Relaxed structures: Sc5GaN6

In Sc5GaN6, one Sc atom in 10 (site 1 of 3) was replaced by Mg, Cd or Sn. All runs used one cell of 24 atoms, in which the atoms and the lattice relaxed.

Mg substituting for Sc (site 1 of 3) in Sc5GaN6 (C2/m), 1 in 10, relaxed in PBEsol:
24
Lattice="0.0005 -6.2565 -0.003 1.8456 -3.1309 -5.1043 6.3183 1.566 5.0541" pbc="T T T"
N 2.71 -6.263 -3.907
N 2.712 -3.123 -3.895
Sc 3.648 -7.822 -2.583
Sc 3.643 -4.695 -2.593
N 4.534 -6.237 -1.331
N 1.839 -4.689 -1.304
N 4.534 -3.151 -1.33
N 1.867 -1.568 -1.315
Sc 2.728 -6.268 -0.035
Ga 8.141 -6.27 -0.041
Sc 5.463 -4.694 -0.025
Sc 2.719 -3.119 -0.038
Ga 8.115 -3.114 -0.024
Mg 5.446 -1.564 -0.022
N 6.339 -6.238 1.266
N 3.629 -4.692 1.255
N 6.346 -3.146 1.263
N 3.588 -1.564 1.274
Sc 7.237 -4.694 2.505
Sc 4.535 -3.128 2.548
Sc 7.234 -1.562 2.475
Sc 4.536 0.001 2.55
N 5.444 -1.563 3.823
N 5.469 -4.694 3.85

Cd substituting for Sc (site 1 of 3) in Sc5GaN6 (C2/m), 1 in 10, relaxed in PBEsol:
24
Lattice="0.0024 -6.2934 0.0053 1.8618 -3.1431 -5.1265 6.366 1.5667 5.0769" pbc="T T T"
N 2.736 -6.304 -3.933
N 2.725 -3.132 -3.919
Sc 3.674 -7.867 -2.59
Sc 3.64 -4.718 -2.61
Sc 0.943 -6.299 -2.548
N 4.53 -6.22 -1.378
N 4.533 -3.218 -1.375
N 1.842 -4.709 -1.288
N 1.9 -1.581 -1.311
Sc 2.749 -6.302 -0.023
Ga 0.04 -4.727 -0.013
Sc 5.513 -4.725 -0.008
Sc 2.74 -3.14 -0.035
Ga 8.222 -3.149 -0.038
Cd 5.453 -1.573 -0.018
N 6.409 -6.23 1.325
N 3.666 -4.722 1.276
N 6.431 -3.22 1.313
N 3.549 -1.574 1.331
Sc 7.284 -1.574 2.472
Sc 4.561 -3.149 2.572
Sc 4.563 -0.001 2.572
N 5.48 -1.576 3.835
N 5.581 -4.728 3.859

Sn substituting for Sc (site 1 of 3) in Sc5GaN6 (C2/m), 1 in 10, relaxed in PBEsol:
24
Lattice="-0.0016 -6.2734 -0.0014 1.8402 -3.1374 -5.1216 6.3389 1.5711 5.0843" pbc="T T T"
N 2.7 -6.269 -3.899
N 2.714 -3.142 -3.895
Sc 3.62 -7.845 -2.613
Sc 0.927 -6.274 -2.568
Sc 3.626 -4.701 -2.593
Sc 0.925 -3.136 -2.549
N 4.547 -6.271 -1.314
N 1.823 -4.71 -1.308
N 4.546 -3.138 -1.313
N 1.819 -1.563 -1.305
Sc 2.695 -6.264 -0.025
Ga 0.039 -4.687 -0.015
Sc 5.464 -4.704 -0.01
Sc 2.702 -3.145 -0.024
Ga 0.052 -1.583 -0.013
Sn 5.459 -1.568 -0.011
N 6.346 -6.273 1.253
N 3.63 -4.703 1.275
N 6.345 -3.133 1.254
N 3.627 -1.568 1.281
Sc 4.532 -3.134 2.554
Sc 4.534 -0.001 2.555
N 5.468 -4.702 3.907
N 5.471 -1.568 3.863
